Relaxed structures: Ag2SeP

In Ag2SeP, every Ag atom was replaced by Li, Na or Cu. Each began in the structure of Ag2SeP, and the atoms and the lattice relaxed within its symmetry.

Li2SeP (R-3m), held on the lattice of Ag2SeP, relaxed in PBEsol (VASP):
{"group": "R-3m", "cell": {"a": 3.787, "c": 17.687}, "sites": [["Li", "6c", 0, 0, 0.2403], ["P", "3a", 0, 0, 0], ["Se", "3b", 0, 0, 0.5]]}
